Monoclinic RuNi3N from first principles

This crystal was built from RuFe3N (C2; itself made from Fe4N by substitution) by replacing Fe by Ni.

How was it computed?
PBE: plane-wave DFT, gave the structure
PET-OMat-S: machine-learned potential, relaxed for itself
r2SCAN+rVV10: meta-GGA DFT, at the PBE geometry

Computing times, on virtual CPUs of a shared Intel Xeon (Granite Rapids) server
Method | k-points | One run
PBE | 6×6×8 | 2 min on 2 CPUs
r2SCAN+rVV10 | 6×6×8 | 5.3 min on 1 CPU
HSE06 | 4×4×4 | 4.7 min on 2 CPUs
PET-OMat-S | n/a | under 1 s on 1 CPU
One run is the wall time to compute the 10-atom cell from scratch, at fixed geometry with those k-points, plus any analysis of its bands, orbitals and charges, which differs between methods.

The cell's proportions changed by 49% as it relaxed. The density of states is a broadened average over interpolated bands, and can be 20% or more from the value at the Fermi level itself. The properties listed below are for a state with no moment on Ni.

Where are the atoms?
The crystal is monoclinic (C2/m). Its primitive cell in JSON:
{"lattice_angstrom": [[4.273, -2.962, 0.1439], [4.273, 2.962, 0.1439], [0.1511, 0.0, 4.2793]], "species": ["N", "N", "Ni", "Ni", "Ni", "Ni", "Ni", "Ni", "Ru", "Ru"], "fractional": [[0.8838, 0.1162, 0.0], [0.4162, 0.5838, 0.0], [0.5742, 0.7461, 0.2719], [0.7258, 0.9539, 0.7281], [0.5402, 0.2401, 0.244], [0.7599, 0.4598, 0.756], [0.0461, 0.2742, 0.2719], [0.2539, 0.4258, 0.7281], [0.2378, 0.9378, 0.7495], [0.0622, 0.7622, 0.2505]]}

What does the calculation predict?
Formation energy (eV/atom): PBE gives 0.175, PET-OMat-S gives 0.151
Volume per atom (Å³): PBE gives 10.82, PET-OMat-S gives 10.77
Bulk modulus (GPa): PET-OMat-S gives 209
Density of states at E_F (states/eV per atom): PBE gives 0.79, r2SCAN+rVV10 gives 0.72

It has no band gap in PBE, and the states at the Fermi level are mainly Ni d and Ru d.

What is known of its stability?
At 0 K, PET-OMat-S finds no imaginary vibration in a supercell of 80 atoms. In PBE it is unstable against its elements.